Relaxed structures: CuInSn

In CuInSn, every Cu atom was replaced by Co, Ni or Ag. Each began in the structure of CuInSn, and the atoms and the lattice relaxed within its symmetry.

CuInSn (F-43m), relaxed in LDA (GPAW):
{"group": "F-43m", "cell": {"a": 6.232}, "sites": [["Cu", "4a", 0, 0, 0], ["In", "4c", 0.25, 0.25, 0.25], ["Sn", "4d", 0.25, 0.25, 0.75]]}

CuInSn (F-43m), relaxed in MS-PBEl (VASP):
{"group": "F-43m", "cell": {"a": 6.34}, "sites": [["Cu", "4a", 0, 0, 0], ["In", "4c", 0.25, 0.25, 0.25], ["Sn", "4d", 0.25, 0.25, 0.75]]}

CuInSn (F-43m), relaxed in LAK (VASP):
{"group": "F-43m", "cell": {"a": 6.494}, "sites": [["Cu", "4a", 0, 0, 0], ["In", "4c", 0.25, 0.25, 0.25], ["Sn", "4d", 0.25, 0.25, 0.75]]}

CuInSn (F-43m), relaxed in HSE06 (VASP):
{"group": "F-43m", "cell": {"a": 6.376}, "sites": [["Cu", "4a", 0, 0, 0], ["In", "4c", 0.25, 0.25, 0.25], ["Sn", "4d", 0.25, 0.25, 0.75]]}

CoInSn (F-43m), relaxed in PBEsol (VASP):
{"group": "F-43m", "cell": {"a": 6.101}, "sites": [["Co", "4a", 0, 0, 0], ["In", "4c", 0.25, 0.25, 0.25], ["Sn", "4d", 0.25, 0.25, 0.75]]}

CoInSn (F-43m), relaxed in LDA (GPAW):
{"group": "F-43m", "cell": {"a": 6.028}, "sites": [["Co", "4a", 0, 0, 0], ["In", "4c", 0.25, 0.25, 0.25], ["Sn", "4d", 0.25, 0.25, 0.75]]}

CoInSn (F-43m), relaxed in MS-PBEl (VASP):
{"group": "F-43m", "cell": {"a": 6.128}, "sites": [["Co", "4a", 0, 0, 0], ["In", "4c", 0.25, 0.25, 0.25], ["Sn", "4d", 0.25, 0.25, 0.75]]}

CoInSn (F-43m), relaxed in LAK (VASP):
{"group": "F-43m", "cell": {"a": 6.258}, "sites": [["Co", "4a", 0, 0, 0], ["In", "4c", 0.25, 0.25, 0.25], ["Sn", "4d", 0.25, 0.25, 0.75]]}

CoInSn (F-43m), relaxed in HSE06 (VASP):
{"group": "F-43m", "cell": {"a": 6.11}, "sites": [["Co", "4a", 0, 0, 0], ["In", "4c", 0.25, 0.25, 0.25], ["Sn", "4d", 0.25, 0.25, 0.75]]}

NiInSn (F-43m), relaxed in MS-PBEl (VASP):
{"group": "F-43m", "cell": {"a": 6.167}, "sites": [["In", "4c", 0.25, 0.25, 0.25], ["Ni", "4a", 0, 0, 0], ["Sn", "4d", 0.25, 0.25, 0.75]]}

NiInSn (F-43m), relaxed in LAK (VASP):
{"group": "F-43m", "cell": {"a": 6.296}, "sites": [["In", "4c", 0.25, 0.25, 0.25], ["Ni", "4a", 0, 0, 0], ["Sn", "4d", 0.25, 0.25, 0.75]]}

AgInSn (F-43m), relaxed in r2SCAN (VASP):
{"group": "F-43m", "cell": {"a": 6.662}, "sites": [["Ag", "4a", 0, 0, 0], ["In", "4c", 0.25, 0.25, 0.25], ["Sn", "4d", 0.25, 0.25, 0.75]]}

AgInSn (F-43m), relaxed in PBEsol (VASP):
{"group": "F-43m", "cell": {"a": 6.608}, "sites": [["Ag", "4a", 0, 0, 0], ["In", "4c", 0.25, 0.25, 0.25], ["Sn", "4d", 0.25, 0.25, 0.75]]}

AgInSn (F-43m), relaxed in LDA (GPAW):
{"group": "F-43m", "cell": {"a": 6.524}, "sites": [["Ag", "4a", 0, 0, 0], ["In", "4c", 0.25, 0.25, 0.25], ["Sn", "4d", 0.25, 0.25, 0.75]]}

AgInSn (F-43m), relaxed in MS-PBEl (VASP):
{"group": "F-43m", "cell": {"a": 6.646}, "sites": [["Ag", "4a", 0, 0, 0], ["In", "4c", 0.25, 0.25, 0.25], ["Sn", "4d", 0.25, 0.25, 0.75]]}

AgInSn (F-43m), relaxed in LAK (VASP):
{"group": "F-43m", "cell": {"a": 6.874}, "sites": [["Ag", "4a", 0, 0, 0], ["In", "4c", 0.25, 0.25, 0.25], ["Sn", "4d", 0.25, 0.25, 0.75]]}

AgInSn (F-43m), relaxed in HSE06 (VASP):
{"group": "F-43m", "cell": {"a": 6.683}, "sites": [["Ag", "4a", 0, 0, 0], ["In", "4c", 0.25, 0.25, 0.25], ["Sn", "4d", 0.25, 0.25, 0.75]]}

AgInSn (F-43m), held on the lattice of CuInSn, relaxed in r2SCAN (VASP):
{"group": "F-43m", "cell": {"a": 6.353}, "sites": [["Ag", "4a", 0, 0, 0], ["In", "4c", 0.25, 0.25, 0.25], ["Sn", "4d", 0.25, 0.25, 0.75]]}

AgInSn (F-43m), held on the lattice of CuInSn, relaxed in PBEsol (VASP):
{"group": "F-43m", "cell": {"a": 6.317}, "sites": [["Ag", "4a", 0, 0, 0], ["In", "4c", 0.25, 0.25, 0.25], ["Sn", "4d", 0.25, 0.25, 0.75]]}

AgInSn (F-43m), held on the lattice of CuInSn, relaxed in LDA (GPAW):
{"group": "F-43m", "cell": {"a": 6.232}, "sites": [["Ag", "4a", 0, 0, 0], ["In", "4c", 0.25, 0.25, 0.25], ["Sn", "4d", 0.25, 0.25, 0.75]]}

AgInSn (F-43m), held on the lattice of CuInSn, relaxed in MS-PBEl (VASP):
{"group": "F-43m", "cell": {"a": 6.343}, "sites": [["Ag", "4a", 0, 0, 0], ["In", "4c", 0.25, 0.25, 0.25], ["Sn", "4d", 0.25, 0.25, 0.75]]}

AgInSn (F-43m), held on the lattice of CuInSn, relaxed in LAK (VASP):
{"group": "F-43m", "cell": {"a": 6.496}, "sites": [["Ag", "4a", 0, 0, 0], ["In", "4c", 0.25, 0.25, 0.25], ["Sn", "4d", 0.25, 0.25, 0.75]]}

AgInSn (F-43m), held on the lattice of CuInSn, relaxed in HSE06 (VASP):
{"group": "F-43m", "cell": {"a": 6.378}, "sites": [["Ag", "4a", 0, 0, 0], ["In", "4c", 0.25, 0.25, 0.25], ["Sn", "4d", 0.25, 0.25, 0.75]]}
